Relaxed structures from a DFT study of interstitial P in ZrO2 (Pca21)

They can include metastable forms and reference structures, such as a clean host or a free molecule. Learned potentials proposed many of the starting structures, and made any amorphous part.

A periodic cell (O128PZr64, charge +4, atomic moments summing to 0.8 μB), relaxed in r2SCAN:
193
Lattice="0 10.1442 10.1948 0 10.1442 -10.1948 -10.5722 10.1442 0" pbc="T T T"
O -1.269 10.348 -8.905
O -3.868 15.052 -8.937
O -6.508 15.446 -8.92
O -9.262 20.063 -8.882
O -1.938 13.036 -8.372
O -7.219 18.185 -8.358
Zr -5.454 14.05 -7.655
Zr -0.216 8.93 -7.641
Zr -2.829 11.339 -7.633
Zr -8.093 16.404 -7.647
O -1.449 10.327 -6.358
O -4.057 15.031 -6.378
O -6.704 15.421 -6.374
O -9.408 20.102 -6.323
O -0.729 7.939 -5.823
O -3.365 12.331 -5.8
O -5.993 13.049 -5.8
O -0.729 13.035 -5.834
O -8.63 17.413 -5.814
O -3.355 17.421 -5.832
O -5.98 18.097 -5.814
O -8.68 22.503 -5.797
Zr -2.495 8.947 -5.104
Zr -5.124 11.341 -5.097
Zr -7.765 14.047 -5.107
Zr -2.48 14.036 -5.109
Zr -10.409 16.398 -5.109
Zr -5.108 16.386 -5.109
Zr -7.779 19.104 -5.074
Zr -10.462 21.504 -5.054
O -1.22 5.281 -3.816
O -3.875 9.961 -3.841
O -6.516 10.339 -3.758
O -1.228 10.322 -3.822
O -9.159 15.031 -3.82
O -3.876 15.022 -3.826
O -6.509 15.415 -3.84
O -1.236 15.409 -3.811
O -9.147 20.119 -3.81
O -3.86 20.111 -3.81
O -6.496 20.483 -3.833
O -9.156 25.169 -3.816
O -1.937 7.97 -3.253
O -1.901 13.016 -3.309
O -9.852 17.426 -3.281
O -4.569 17.41 -3.276
O -7.207 18.123 -3.269
O -7.198 23.173 -3.309
O -4.571 12.337 -3.243
O -7.217 13.054 -3.223
O -1.925 18.11 -3.25
O -9.868 22.478 -3.245
Zr -8.111 11.313 -2.682
Zr -0.18 3.905 -2.563
Zr -5.401 8.917 -2.565
Zr -0.141 8.986 -2.56
Zr -2.753 11.312 -2.624
Zr -5.422 14.069 -2.611
Zr -8.102 16.45 -2.603
Zr -2.808 16.403 -2.563
Zr -2.783 6.258 -2.547
Zr -0.151 14.041 -2.537
Zr -5.427 19.126 -2.548
Zr -8.075 21.486 -2.544
O -1.411 5.257 -1.264
O -3.943 9.886 -1.316
O -1.377 10.364 -1.272
O -9.348 15.045 -1.28
O -4.064 15.019 -1.268
O -1.408 15.444 -1.266
O -6.648 15.506 -1.317
O -9.326 20.091 -1.263
O -4.054 20.122 -1.27
O -6.692 20.496 -1.272
O -9.334 25.186 -1.273
O -6.687 10.683 -1.121
O -3.25 12.406 -0.818
O -0.607 2.888 -0.699
O -3.354 7.261 -0.708
O -0.683 7.962 -0.736
O -6.005 8.098 -0.686
O -6.083 13.076 -0.664
O -0.673 13.075 -0.693
O -8.605 17.364 -0.687
O -3.334 17.408 -0.728
O -5.969 18.143 -0.699
O -0.681 18.141 -0.688
O -8.62 22.488 -0.72
O -3.33 22.495 -0.73
O -5.986 23.199 -0.728
O -8.643 27.537 -0.726
O -8.395 12.271 -0.502
Zr -2.478 3.893 0.007
Zr -5.119 6.274 -0.014
Zr -7.847 8.881 0.026
Zr -2.404 8.927 -0.008
Zr -4.657 11.291 0.02
Zr -2.426 14.103 0.009
Zr -7.81 14.421 -0.035
Zr -10.435 16.436 0.024
Zr -5.077 16.458 -0.008
Zr -7.759 19.124 0
Zr -2.499 19.125 -0.008
Zr -10.386 21.487 0.002
Zr -5.125 21.491 0.002
Zr -7.76 24.196 -0.003
Zr -10.415 26.542 0
Zr -10.491 11.287 0.055
P -6.963 11.88 0.126
O -6.834 10.556 1.186
O -1.216 5.263 1.286
O -3.832 9.923 1.323
O -1.205 10.341 1.294
O -3.851 15.046 1.282
O -9.15 15.079 1.321
O -6.518 15.405 1.275
O -1.211 15.42 1.287
O -9.136 20.116 1.285
O -3.876 20.109 1.28
O -6.506 20.497 1.288
O -9.146 25.184 1.278
O -7.212 12.863 1.461
O -4.591 7.258 1.847
O -1.911 7.939 1.808
O -4.512 12.35 1.823
O -1.921 13.035 1.826
O -9.862 17.427 1.838
O -4.579 17.407 1.838
O -7.221 18.121 1.846
O -1.949 18.102 1.82
O -4.58 22.494 1.828
O -7.222 23.198 1.838
O -9.849 27.553 1.826
O -9.879 12.341 1.856
O -9.851 22.479 1.853
Zr -2.795 6.255 2.544
Zr -0.147 14.032 2.548
Zr -5.387 14.059 2.55
Zr -5.444 19.124 2.545
Zr -0.183 3.906 2.567
Zr -5.419 8.897 2.636
Zr -0.149 8.977 2.557
Zr -2.737 11.354 2.625
Zr -2.795 16.409 2.558
Zr -8.099 16.472 2.61
Zr -8.081 21.484 2.556
Zr -8.268 11.262 2.697
O -1.427 5.268 3.832
O -4.073 9.98 3.847
O -6.738 10.294 3.79
O -9.358 15.039 3.844
O -4.071 15.01 3.818
O -6.696 15.387 3.806
O -1.42 15.398 3.832
O -9.345 20.106 3.831
O -4.08 20.105 3.828
O -9.336 25.18 3.82
O -1.411 10.326 3.861
O -6.703 20.486 3.856
O -6.06 12.973 4.226
O -0.706 7.958 4.386
O -3.353 12.351 4.394
O -0.707 13.02 4.379
O -8.636 17.405 4.414
O -3.361 17.39 4.378
O -6.003 18.094 4.386
O -8.626 22.464 4.434
Zr -2.476 8.95 5.125
Zr -5.134 11.342 5.096
Zr -2.468 14.045 5.11
Zr -7.766 14.059 5.106
Zr -10.434 16.405 5.115
Zr -5.128 16.397 5.08
Zr -7.752 19.104 5.097
Zr -10.416 21.467 5.095
O -1.212 10.343 6.4
O -3.857 15.053 6.369
O -6.51 15.412 6.361
O -9.164 20.081 6.356
O -4.565 12.361 6.895
O -1.912 13.044 6.935
O -9.865 17.407 6.946
O -4.578 17.415 6.92
O -7.213 18.127 6.971
O -9.835 22.476 6.981
Zr -2.804 11.337 7.639
Zr -8.095 16.389 7.623
Zr -0.161 8.964 7.664
Zr -5.435 14.048 7.65
O -1.419 10.347 8.941
O -4.06 15.048 8.919
O -6.69 15.454 8.921
O -9.306 20.175 8.927

A periodic cell (O64PZr32, charge -1), relaxed in r2SCAN:
97
Lattice="10.5722 0 0 5.2861 -10.1442 0 5.2861 0 -10.1948" pbc="T T T"
Zr 18.704 -6.3 -10.151
Zr 13.346 -6.338 -10.1
Zr 10.765 -3.909 -10.14
P 11.233 -7.449 -9.117
O 14.62 -9.941 -8.958
O 19.906 -9.927 -9.018
O 11.976 -0.189 -8.963
O 6.667 -0.137 -8.993
O 17.299 -5.265 -8.909
O 12.17 -4.96 -8.912
O 14.717 -4.906 -8.887
O 9.315 -4.776 -8.854
O 16.539 -7.984 -8.366
O 5.981 -2.859 -8.379
O 13.927 -2.138 -8.395
O 11.275 -2.816 -8.331
O 8.601 -2.116 -8.317
O 8.538 -7.18 -8.219
O 13.934 -7.249 -8.238
Zr 18.331 -8.964 -7.691
Zr 7.725 -3.842 -7.66
Zr 10.42 -1.159 -7.671
Zr 5.132 -1.13 -7.713
Zr 13.114 -9.004 -7.609
Zr 15.739 -6.25 -7.634
Zr 13.13 -3.812 -7.589
O 11.31 -7.93 -7.5
Zr 10.262 -6.085 -7.39
O 14.476 -9.959 -6.397
O 9.199 -9.914 -6.431
O 6.554 -0.233 -6.403
O 11.837 -0.188 -6.427
O 6.496 -5.237 -6.347
O 11.804 -5.222 -6.31
O 14.453 -4.875 -6.338
O 9.069 -4.776 -6.269
O 4.564 -2.195 -5.889
O 7.248 -7.979 -5.818
O 15.198 -7.235 -5.792
O 7.193 -2.869 -5.808
O 12.504 -2.862 -5.76
O 9.897 -2.151 -5.768
O 9.849 -7.144 -5.581
O 12.677 -8.103 -5.511
Zr 16.031 -8.972 -5.142
Zr 10.783 -8.924 -5.147
Zr 13.404 -6.26 -5.071
Zr 5.436 -3.87 -5.088
Zr 8.082 -1.184 -5.121
Zr 13.413 -1.163 -5.137
Zr 8.034 -6.265 -5.033
Zr 10.738 -3.864 -5.034
O 9.382 -9.97 -3.89
O 14.627 -9.964 -3.872
O 11.968 -0.237 -3.908
O 6.694 -5.259 -3.783
O 12.004 -5.281 -3.784
O 9.347 -4.883 -3.775
O 14.649 -4.89 -3.787
O 6.696 -0.213 -3.837
O 5.987 -7.994 -3.356
O 13.904 -7.221 -3.262
O 5.989 -2.892 -3.274
O 3.351 -2.206 -3.283
O 8.634 -2.249 -3.313
O 11.223 -7.996 -3.197
O 8.603 -7.238 -3.231
O 11.294 -2.959 -3.207
Zr 10.374 -1.265 -2.664
Zr 7.79 -9 -2.644
Zr 13.029 -8.928 -2.615
Zr 5.132 -1.188 -2.573
Zr 5.134 -6.316 -2.537
Zr 10.385 -6.256 -2.524
Zr 7.761 -3.934 -2.52
Zr 13.097 -3.932 -2.509
O 14.34 -10.092 -1.418
O 1.322 -0.406 -1.427
O 9.171 -9.978 -1.316
O 6.489 -0.189 -1.3
O 6.492 -5.305 -1.22
O 11.812 -5.309 -1.249
O 3.895 -4.953 -1.215
O 9.155 -4.86 -1.248
O 7.217 -8.051 -0.974
O 4.486 -7.459 -0.944
O 7.202 -2.871 -0.766
O 12.511 -7.977 -0.69
O 9.842 -7.263 -0.677
O 1.991 -2.964 -0.661
O 4.589 -2.205 -0.711
O 9.893 -2.173 -0.718
Zr 5.395 -9.282 -0.34
Zr 10.73 -8.969 -0.042
Zr 10.733 -3.92 -0.014
Zr 2.834 -1.211 -0.035
Zr 8.045 -1.205 -0.043

A periodic cell (O64PZr32, charge -1), relaxed in r2SCAN:
97
Lattice="10.5722 0 0 5.2861 -10.1442 0 5.2861 0 -10.1948" pbc="T T T"
Zr 10.674 -8.962 -10.18
Zr 13.338 -6.218 -10.17
Zr 8.014 -1.251 -10.152
Zr 16.153 -9.108 -9.964
O 15.229 -7.174 -9.994
O 11.942 -5.257 -8.965
O 17.23 -5.292 -8.995
O 9.303 -4.876 -8.992
O 14.574 -4.817 -8.962
O 14.612 -9.969 -8.881
O 19.915 -9.975 -8.896
O 6.676 -0.207 -8.894
O 12.053 -0.285 -8.844
O 8.598 -7.238 -8.382
O 6.002 -2.88 -8.434
O 13.939 -2.189 -8.363
O 11.205 -7.995 -8.317
O 11.248 -2.914 -8.328
O 8.638 -2.196 -8.324
O 16.575 -8.098 -8.115
O 13.743 -7.115 -8.082
Zr 15.65 -6.295 -7.724
Zr 10.398 -6.237 -7.708
Zr 7.733 -3.908 -7.7
Zr 13.061 -3.886 -7.686
Zr 13.012 -8.955 -7.634
Zr 18.396 -8.957 -7.59
Zr 5.133 -1.2 -7.643
Zr 10.402 -1.193 -7.606
O 6.494 -5.256 -6.453
O 9.177 -4.836 -6.472
O 14.43 -9.93 -6.351
O 11.809 -5.247 -6.44
O 14.463 -4.864 -6.409
O 9.169 -9.95 -6.333
O 6.498 -0.18 -6.342
O 11.804 -0.195 -6.333
O 9.89 -7.208 -5.906
O 12.526 -2.825 -5.864
O 7.271 -7.984 -5.773
O 12.536 -7.989 -5.821
O 15.221 -7.22 -5.764
O 7.232 -2.869 -5.84
O 4.592 -2.182 -5.827
O 9.859 -2.111 -5.78
Zr 13.419 -6.287 -5.184
Zr 8.093 -6.227 -5.195
Zr 10.781 -3.798 -5.234
Zr 16.057 -8.956 -5.085
Zr 10.731 -8.892 -5.08
Zr 5.456 -3.889 -5.141
Zr 8.056 -1.137 -5.077
Zr 13.393 -1.134 -5.072
O 12.114 -5.117 -3.987
O 9.265 -4.678 -3.997
O 6.708 -5.251 -3.873
O 14.672 -4.875 -3.864
O 9.382 -9.915 -3.769
O 14.636 -9.908 -3.811
O 12.005 -0.196 -3.795
O 6.694 -0.123 -3.781
O 11.417 -7.759 -3.492
O 8.716 -7.212 -3.521
O 13.951 -7.237 -3.267
O 5.991 -2.87 -3.276
O 11.256 -2.897 -3.281
O 3.374 -2.194 -3.317
O 6.043 -7.949 -3.215
O 8.595 -2.112 -3.228
Zr 10.491 -5.927 -2.921
Zr 5.136 -6.238 -2.6
Zr 7.75 -3.859 -2.597
Zr 13.109 -3.862 -2.605
Zr 10.418 -1.153 -2.569
Zr 13.021 -8.907 -2.532
Zr 5.104 -1.166 -2.508
Zr 7.794 -8.88 -2.425
P 9.844 -7.65 -1.406
O 11.821 -5.285 -1.389
O 9.209 -4.876 -1.365
O 14.413 -9.948 -1.272
O 6.541 -5.276 -1.325
O 3.892 -4.876 -1.331
O 3.696 -0.095 -1.279
O 6.525 -0.254 -1.231
O 1.144 -0.159 -1.248
O 1.931 -2.927 -0.759
O 4.592 -7.231 -0.731
O 7.249 -2.933 -0.697
O 4.584 -2.246 -0.692
O 9.884 -2.189 -0.728
O 12.573 -8.014 -0.617
O 7.18 -7.991 -0.527
Zr 13.381 -6.245 -0.062
Zr 10.724 -3.933 -0.08
Zr 5.445 -3.909 -0.038
Zr 8.127 -1.219 -0.025

A periodic cell (O64PZr32, charge +1), relaxed in r2SCAN:
97
Lattice="10.5722 0 0 5.2861 -10.1442 0 5.2861 0 -10.1948" pbc="T T T"
Zr 18.664 -6.253 -10.176
O 19.94 -9.97 -8.953
O 14.589 -4.837 -8.97
O 14.634 -9.95 -8.927
O 11.988 -5.273 -8.917
O 17.273 -5.254 -8.874
O 9.351 -4.875 -8.898
O 6.711 -0.194 -8.927
O 11.984 -0.194 -8.932
O 11.295 -7.966 -8.377
O 16.617 -7.943 -8.422
O 8.661 -7.277 -8.384
O 13.919 -7.263 -8.408
O 5.992 -2.906 -8.359
O 11.279 -2.908 -8.358
O 8.629 -2.198 -8.38
O 13.921 -2.184 -8.363
Zr 15.633 -6.251 -7.882
Zr 13.06 -8.967 -7.665
Zr 18.391 -8.984 -7.665
Zr 10.415 -6.255 -7.656
Zr 5.138 -1.18 -7.684
Zr 10.41 -1.205 -7.702
Zr 13.047 -3.888 -7.636
Zr 7.792 -3.849 -7.637
O 9.231 -10.01 -6.412
O 14.491 -9.976 -6.382
O 11.756 -5.26 -6.357
O 14.402 -4.985 -6.398
O 9.1 -4.929 -6.352
O 11.844 -0.348 -6.401
O 6.562 -0.21 -6.386
O 6.348 -5.41 -6.301
O 15.338 -7.399 -5.986
O 4.576 -2.208 -5.854
O 9.847 -2.22 -5.86
O 7.394 -8.232 -5.816
O 12.598 -7.944 -5.829
O 9.929 -7.314 -5.848
O 7.195 -2.928 -5.831
O 12.543 -2.939 -5.768
Zr 16.108 -9.229 -5.111
Zr 10.781 -8.997 -5.119
P 16.333 -6.441 -5.067
Zr 13.332 -6.2 -5.055
Zr 10.719 -3.898 -5.094
Zr 8.092 -1.215 -5.126
Zr 13.43 -1.213 -5.123
Zr 8.229 -6.37 -5.011
Zr 5.391 -3.797 -4.966
O 9.36 -9.93 -3.85
O 14.648 -9.997 -3.843
O 11.997 -5.265 -3.797
O 6.841 -5.071 -3.825
O 9.433 -4.93 -3.796
O 11.994 -0.262 -3.831
O 6.733 -0.183 -3.833
O 14.519 -4.685 -3.702
O 11.296 -7.956 -3.292
O 13.929 -7.237 -3.311
O 11.263 -2.888 -3.258
O 8.655 -2.195 -3.313
O 5.936 -8.068 -3.164
O 8.659 -7.268 -3.187
O 5.995 -2.806 -3.237
O 3.345 -2.116 -3.241
Zr 7.741 -8.977 -2.553
Zr 13.07 -8.951 -2.57
Zr 10.463 -6.262 -2.501
Zr 5.066 -6.212 -2.535
Zr 7.821 -3.838 -2.51
Zr 13.024 -3.829 -2.521
Zr 10.404 -1.193 -2.531
Zr 5.117 -1.127 -2.538
O 14.437 -9.953 -1.287
O 9.16 -9.915 -1.276
O 6.494 -5.251 -1.285
O 9.155 -4.88 -1.278
O 1.232 -0.201 -1.273
O 6.525 -0.166 -1.281
O 11.798 -5.226 -1.238
O 3.852 -4.881 -1.228
O 12.501 -7.92 -0.781
O 7.229 -7.967 -0.72
O 4.559 -7.254 -0.732
O 7.216 -2.88 -0.696
O 1.924 -2.848 -0.69
O 4.581 -2.162 -0.703
O 9.84 -2.193 -0.742
O 9.891 -7.208 -0.64
Zr 8.047 -6.24 -0.054
Zr 5.453 -8.948 -0.026
Zr 10.754 -8.95 -0.011
Zr 5.438 -3.884 -0.003
Zr 10.74 -3.85 -0.003
Zr 8.082 -1.173 -0.002
Zr 2.814 -1.15 -0.021

A periodic cell (O64PZr32, charge +1), relaxed in r2SCAN:
97
Lattice="10.5722 0 0 5.2861 -10.1442 0 5.2861 0 -10.1948" pbc="T T T"
Zr 8.104 -1.165 -10.162
Zr 13.331 -1.166 -10.188
O 19.83 -9.882 -8.957
O 11.945 -5.234 -8.953
O 14.624 -4.727 -8.957
O 14.643 -9.946 -8.864
O 17.258 -5.215 -8.94
O 9.3 -4.828 -8.933
O 11.959 -0.164 -8.903
O 6.484 -0.111 -8.934
O 11.132 -7.82 -8.695
O 8.52 -7.202 -8.356
O 13.892 -6.972 -8.426
O 11.277 -2.915 -8.379
O 16.371 -7.987 -8.265
O 6.001 -2.863 -8.335
O 13.856 -2.151 -8.342
O 8.616 -2.138 -8.345
P 11.664 -9.044 -7.787
Zr 10.323 -6.147 -7.665
Zr 15.753 -6.066 -7.724
Zr 13.053 -3.914 -7.664
Zr 18.326 -8.961 -7.631
Zr 7.76 -3.833 -7.626
Zr 10.464 -1.251 -7.628
Zr 5.016 -1.192 -7.608
Zr 14.059 -8.582 -7.319
O 6.525 -5.303 -6.374
O 11.798 -5.315 -6.387
O 9.161 -4.916 -6.387
O 14.465 -4.929 -6.389
O 9.098 -10.024 -6.341
O 11.853 -0.253 -6.345
O 14.662 -10.117 -6.202
O 6.565 -0.582 -6.222
O 15.12 -7.373 -5.928
O 9.883 -7.313 -5.904
O 9.862 -2.314 -5.862
O 7.232 -7.996 -5.768
O 12.508 -2.946 -5.814
O 4.529 -2.275 -5.814
O 12.642 -8.029 -5.689
O 7.293 -3.043 -5.713
Zr 10.792 -9.064 -5.201
Zr 8.125 -6.29 -5.107
Zr 13.365 -6.238 -5.065
Zr 5.469 -3.913 -5.093
Zr 10.746 -3.937 -5.098
Zr 8.112 -1.267 -5.056
Zr 13.38 -1.249 -5.08
Zr 16.137 -9.042 -4.99
O 9.393 -9.98 -3.827
O 14.659 -9.984 -3.763
O 6.705 -5.312 -3.827
O 12.004 -5.273 -3.809
O 9.362 -4.924 -3.836
O 14.634 -4.889 -3.833
O 6.734 -0.208 -3.777
O 12.026 -0.216 -3.789
O 11.275 -7.959 -3.307
O 8.65 -7.273 -3.285
O 13.945 -7.256 -3.288
O 5.985 -2.9 -3.265
O 11.285 -2.9 -3.275
O 5.996 -7.986 -3.227
O 3.359 -2.192 -3.231
O 8.656 -2.234 -3.234
Zr 13.023 -8.947 -2.593
Zr 10.42 -6.283 -2.553
Zr 5.118 -6.245 -2.574
Zr 7.756 -3.92 -2.573
Zr 7.815 -8.962 -2.545
Zr 13.056 -3.881 -2.545
Zr 5.139 -1.183 -2.549
Zr 10.406 -1.228 -2.537
O 14.387 -9.968 -1.302
O 6.488 -5.247 -1.293
O 11.79 -5.242 -1.275
O 3.869 -4.853 -1.282
O 9.145 -4.869 -1.297
O 1.228 -0.207 -1.277
O 6.493 -0.176 -1.256
O 9.151 -9.937 -1.234
O 7.181 -7.933 -0.793
O 4.498 -7.238 -0.797
O 12.464 -7.935 -0.714
O 9.836 -7.256 -0.724
O 7.201 -2.874 -0.739
O 1.941 -2.846 -0.71
O 4.56 -2.141 -0.675
O 9.854 -2.141 -0.686
Zr 5.328 -8.971 -0.233
Zr 8.048 -6.228 -0.07
Zr 10.725 -8.959 -0.019
Zr 13.348 -6.227 -0.029
Zr 5.445 -3.874 -0.033
Zr 10.735 -3.836 -0.03

A periodic cell (O64PZr32, charge +1), relaxed in r2SCAN:
97
Lattice="10.5722 0 0 5.2861 -10.1442 0 5.2861 0 -10.1948" pbc="T T T"
Zr 10.653 -8.899 -10.182
Zr 15.982 -3.943 -10.191
O 7.411 -2.963 -10.063
Zr 8.044 -0.82 -9.941
O 17.237 -5.31 -8.993
O 11.973 -5.245 -8.998
O 14.61 -4.873 -8.987
O 9.324 -4.845 -9.026
O 19.885 -9.945 -8.922
O 14.673 -9.809 -8.871
O 11.994 -0.175 -8.942
O 6.594 -0.084 -8.809
O 8.641 -7.255 -8.462
O 16.583 -7.954 -8.39
O 11.275 -7.895 -8.362
O 11.234 -2.869 -8.446
O 13.878 -2.167 -8.385
O 13.885 -7.187 -8.313
O 5.844 -2.975 -8.17
O 8.612 -1.957 -8.14
Zr 7.741 -3.794 -7.779
Zr 18.341 -8.933 -7.674
Zr 10.366 -6.222 -7.705
Zr 15.729 -6.244 -7.713
Zr 13.042 -3.886 -7.701
Zr 13.036 -8.879 -7.571
Zr 5.078 -1.171 -7.614
Zr 10.447 -1.16 -7.627
O 11.804 -5.262 -6.482
O 14.466 -4.871 -6.477
O 9.142 -4.843 -6.461
O 9.129 -9.952 -6.366
O 6.547 -5.264 -6.446
O 11.816 -0.192 -6.355
O 14.447 -9.917 -6.34
O 6.485 -0.183 -6.333
O 15.167 -7.29 -5.879
O 9.854 -7.248 -5.868
O 7.223 -7.951 -5.841
O 12.479 -7.988 -5.784
O 7.276 -2.895 -5.828
O 12.534 -2.945 -5.827
O 4.576 -2.159 -5.805
O 9.933 -2.145 -5.782
Zr 13.425 -6.3 -5.275
Zr 8.087 -6.234 -5.173
Zr 5.507 -3.867 -5.216
Zr 10.695 -3.911 -5.182
Zr 10.689 -8.954 -5.096
Zr 16.04 -8.977 -5.106
Zr 8.121 -1.183 -5.128
Zr 13.372 -1.215 -5.107
O 11.856 -5.488 -4.016
O 14.697 -4.985 -4.02
O 6.71 -5.266 -3.885
O 9.32 -4.885 -3.881
O 9.347 -10.001 -3.824
O 14.671 -9.965 -3.812
O 6.731 -0.2 -3.832
O 12.026 -0.24 -3.778
O 3.46 -2.305 -3.359
O 6.012 -7.992 -3.286
O 8.628 -7.28 -3.291
O 13.908 -7.249 -3.34
O 11.328 -2.957 -3.336
O 6.029 -2.884 -3.33
O 8.68 -2.19 -3.27
O 11.228 -8.036 -3.22
Zr 13.079 -4.216 -2.972
Zr 13.076 -8.956 -2.589
Zr 5.16 -6.285 -2.647
Zr 10.372 -6.28 -2.6
Zr 7.778 -3.894 -2.623
Zr 5.195 -1.155 -2.642
Zr 10.45 -1.212 -2.565
Zr 7.774 -8.982 -2.521
O 11.837 -5.165 -1.392
O 3.9 -4.93 -1.445
O 14.401 -9.976 -1.278
O 9.224 -9.894 -1.254
O 6.549 -5.308 -1.342
O 9.158 -4.872 -1.323
P 2.771 -2.526 -1.328
O 6.508 -0.231 -1.28
O 1.134 -0.077 -1.214
O 12.527 -7.937 -0.774
O 4.587 -7.235 -0.793
O 7.173 -2.872 -0.772
O 4.369 -2.339 -0.848
O 7.258 -7.98 -0.675
O 9.904 -7.197 -0.695
O 9.963 -2.2 -0.712
Zr 13.374 -6.212 -0.098
Zr 5.513 -3.991 -0.07
Zr 10.786 -8.93 -0.048
Zr 8.103 -6.266 -0.04
Zr 8.089 -1.178 -0.018

A periodic cell (O64PZr32, charge +3), relaxed in r2SCAN:
97
Lattice="10.5722 0 0 5.2861 -10.1442 0 5.2861 0 -10.1948" pbc="T T T"
Zr 8.078 -1.142 -10.193
Zr 13.398 -6.274 -10.144
Zr 15.989 -3.834 -10.14
P 8.195 -6.045 -9.189
O 14.628 -9.954 -8.928
O 19.872 -9.893 -8.929
O 9.359 -4.992 -8.866
O 14.745 -4.932 -8.869
O 6.686 -0.176 -8.923
O 11.953 -0.236 -8.934
O 12.046 -5.259 -8.829
O 17.499 -5.249 -8.698
O 11.247 -7.948 -8.374
O 16.607 -7.936 -8.407
O 11.252 -2.926 -8.369
O 8.645 -2.17 -8.394
O 13.954 -2.191 -8.398
O 13.936 -7.279 -8.328
O 6.025 -2.875 -8.326
O 8.603 -7.099 -8.106
Zr 18.281 -9.033 -7.665
Zr 10.418 -1.194 -7.692
Zr 5.126 -1.139 -7.661
Zr 13.05 -8.973 -7.645
Zr 13.092 -3.856 -7.616
Zr 10.608 -6.277 -7.473
Zr 15.692 -6.301 -7.549
Zr 7.789 -3.681 -7.414
O 14.473 -9.951 -6.393
O 9.177 -9.912 -6.383
O 9.177 -4.883 -6.354
O 6.527 -0.178 -6.374
O 11.822 -0.191 -6.408
O 6.47 -5.223 -6.281
O 14.403 -4.897 -6.335
O 11.836 -5.236 -6.217
O 7.207 -7.945 -5.876
O 4.57 -2.185 -5.863
O 9.801 -2.241 -5.899
O 12.49 -7.93 -5.83
O 15.132 -7.283 -5.781
O 12.482 -2.837 -5.841
O 9.912 -7.232 -5.722
O 7.185 -2.843 -5.701
Zr 10.741 -8.962 -5.079
Zr 16.058 -8.974 -5.118
Zr 8.088 -6.255 -5.126
Zr 10.733 -3.83 -5.075
Zr 13.405 -1.151 -5.15
Zr 8.129 -1.138 -5.129
Zr 13.403 -6.259 -5.032
Zr 5.395 -3.88 -5.045
O 14.639 -9.974 -3.857
O 6.653 -0.272 -3.869
O 9.348 -9.944 -3.819
O 6.815 -5.237 -3.782
O 14.744 -5.014 -3.832
O 9.385 -4.856 -3.815
O 11.999 -0.215 -3.841
O 12.138 -5.336 -3.588
O 3.387 -2.2 -3.376
O 6.062 -7.974 -3.347
O 8.634 -7.274 -3.298
O 11.286 -2.874 -3.291
O 8.645 -2.151 -3.282
O 11.37 -7.957 -3.156
O 13.979 -7.372 -3.164
O 5.971 -2.935 -3.196
Zr 13.037 -9.239 -2.605
Zr 7.781 -8.989 -2.559
Zr 5.357 -6.259 -2.584
Zr 10.282 -6.253 -2.564
Zr 5.103 -1.219 -2.557
Zr 10.434 -1.171 -2.552
Zr 7.806 -3.84 -2.525
Zr 13.062 -3.719 -2.498
Zr 13.198 -6.54 -1.42
O 3.899 -4.846 -1.355
O 9.158 -9.979 -1.279
O 14.46 -10.026 -1.294
O 6.515 -0.304 -1.303
O 1.229 -0.173 -1.283
O 6.537 -5.268 -1.212
O 11.656 -5.218 -1.181
O 9.11 -4.903 -1.243
O 4.601 -7.296 -0.849
O 9.844 -2.23 -0.755
O 12.557 -8.227 -0.687
O 7.222 -7.938 -0.744
O 9.859 -7.289 -0.735
O 7.207 -2.9 -0.685
O 1.898 -2.84 -0.732
O 4.525 -2.226 -0.748
Zr 10.71 -8.987 -0.031
Zr 5.435 -8.928 -0.039
Zr 5.467 -3.883 -0.027
Zr 8.097 -1.196 -0.001
